Crystal record: MgNi4O6 (Cmcm)

The starting structure is Materials Project mp-1043361.

Method
VASP relaxed the atoms and the lattice in PBE+U, with PBE PAW potentials (O, Mg, Ni_pv), a 520 eV cutoff, Gaussian smearing of 0.05 eV, U = 6.2 eV on Ni d and 8×8×2 k-points along the computed cell's own vectors. r2SCAN was run once at that geometry, with no U, from the same starting spins. The spins are collinear and spin–orbit coupling is left out, so no moment has an orbital part. An atom's moment is the part within a sphere round it, so the atoms' moments needn't add up to the cell's. In a test, such moments on V to Ni lay typically 0.2 to 0.4 μB from measured ordered moments. In a test, a search of spin orders like the one below ended with antiparallel spins for three in four known antiferromagnets, and with parallel ones for seven in eight ferromagnets.

Computing times, on virtual CPUs of a shared Intel Xeon server
Method | k-points | Work | Runs | Total CPU time
PBE+U (VASP) | 8×8×2 | 1 cell of 22 atoms, relaxed | 10 | 18 h
r2SCAN (VASP) | 8×8×2 | 1 cell of 22 atoms, fixed geometry | 1 | 2.4 h
A total includes any relaxation, mostly from another method's geometry, and further runs for band edges, spin states, other properties or references, whose cells and meshes can differ.

In a metal, r2SCAN tends to overstate moments. The PBE+U formation energy is against the pure elements, each relaxed by the same method but with no U on Ni. It includes the fitted corrections of Wang et al. (2021) that the Materials Project uses: −0.687 eV for each O and −2.541 eV for each Ni. In a test on known compounds, such values lay typically 0.05 eV per atom from measured enthalpies, and over 0.18 in one case of ten. It doesn't show whether the crystal is stable against other compounds.

Results
Net spin moment of the 22-atom cell: PBE+U gives 12.00 μB, r2SCAN gives 12.00 μB
Formation energy: PBE+U gives −1.416 eV/atom
Volume: PBE+U gives 9.50 Å³ per atom

In PBE+U the state given has parallel spins, and no gap or one of under 0.1 eV. Its spins started with sizes of 3 μB on Ni. The crystal was first relaxed from a start with parallel spins, and two other patterns of signs were then tried at that geometry. The first state is the one given. The nearest other had antiparallel spins that cancel, and lay 31 meV per atom of Ni above it. An order that wasn't tried may lie lower. The relaxation kept the symmetry of the atoms and their starting spins. Any distortions of under 0.02 Å were then averaged out.

Structure
The crystal is orthorhombic (Cmcm). Its 22-atom cell in POSCAR format:
MgNi4O6
1.0
1.4575 -4.8723 0
1.4575 4.8723 0
0 0 14.7135
O Mg Ni
12 2 8
Direct
0.5 0.5 0.5
0.5 0.5 0
0.9532 0.0468 0.8374
0.0468 0.9532 0.1626
0.0468 0.9532 0.3374
0.9532 0.0468 0.6626
0.2232 0.7768 0.9213
0.7768 0.2232 0.0787
0.7768 0.2232 0.4213
0.2232 0.7768 0.5787
0.6966 0.3034 0.75
0.3034 0.6966 0.25
0.3445 0.6555 0.75
0.6555 0.3445 0.25
0.1366 0.8634 0.0449
0.5947 0.4053 0.6359
0.8634 0.1366 0.9551
0.4053 0.5947 0.3641
0.1366 0.8634 0.4551
0.8634 0.1366 0.5449
0.4053 0.5947 0.1359
0.5947 0.4053 0.8641

Spin moments in μB, in the same order of atoms:
PBE+U: −0.01 −0.01 −0.11 −0.11 −0.11 −0.11 −0.06 −0.06 −0.06 −0.06 −0.15 −0.15 0.01 0.01 1.60 1.66 1.60 1.66 1.60 1.60 1.66 1.66
r2SCAN: 0.11 0.11 0.06 0.06 0.06 0.06 0.07 0.07 0.07 0.07 0.01 0.01 0.01 0.01 1.33 1.41 1.33 1.41 1.33 1.33 1.41 1.41